Sn14GeC (F-43m)

This crystal was derived from Si (Fd-3m) by replacing Si by Ge, then replacing 87.5% of the Ge by Sn in an ordered pattern, then replacing 50% of the Ge by C in an ordered pattern.

Method
PBE: plane-wave DFT (VASP), gave the structure
PET-OMAD-S: machine-learned potential, relaxed for itself
r2SCAN+rVV10: meta-GGA DFT (our DFT code), relaxed for itself
LDA: plane-wave DFT (our DFT code), relaxed for itself

Computing times, on virtual CPUs of a shared Intel Xeon (Granite Rapids) server
Method | k-points | One run
PBE (VASP) | 5×5×5 | not given
r2SCAN+rVV10 (our DFT code) | 5×5×5 | 68 s on 2 CPUs
PET-OMAD-S | n/a | under 1 s on 1 CPU
One run is the wall time to compute the 16-atom cell from scratch, at fixed geometry with those k-points, plus any analysis of its bands, orbitals and charges, which differs between methods.

The density of states is a broadened average over interpolated bands, and can be 20% or more from the value at the Fermi level itself. The formation energy's elemental references include diamond-cubic C.

Structure
Cubic, F-43m (No. 216), with a = 12.813 Å
Sn 16e (0.1068, 0.1068, 0.1068), 16e (0.1216, 0.1216, 0.6216), 24g (0.0036, 1/4, 1/4)
C 4a (0, 0, 0)
Ge 4b (0, 0, 1/2)

Stability
At 0 K, PBE in our DFT code finds no imaginary vibration at the zone centre. In PBE it is unstable against its elements.

Properties
Property | PBE | PET-OMAD-S | r2SCAN+rVV10 | LDA
Formation energy (eV/atom) | 0.221 | 0.199 | 0.225 | 0.227
Volume per atom (Å³) | 32.87 | 31.02 | 31.23 | 30.34
Bulk modulus (GPa) | n/a | 46 | n/a | 50
Density of states within 0.4 eV of E_F (states/eV per atom) | 0.27 | n/a | 0.21 | 0.24
Shear modulus (GPa) | n/a | 17 | n/a | 20

It has no band gap in PBE, and the states at the Fermi level are mainly Sn p.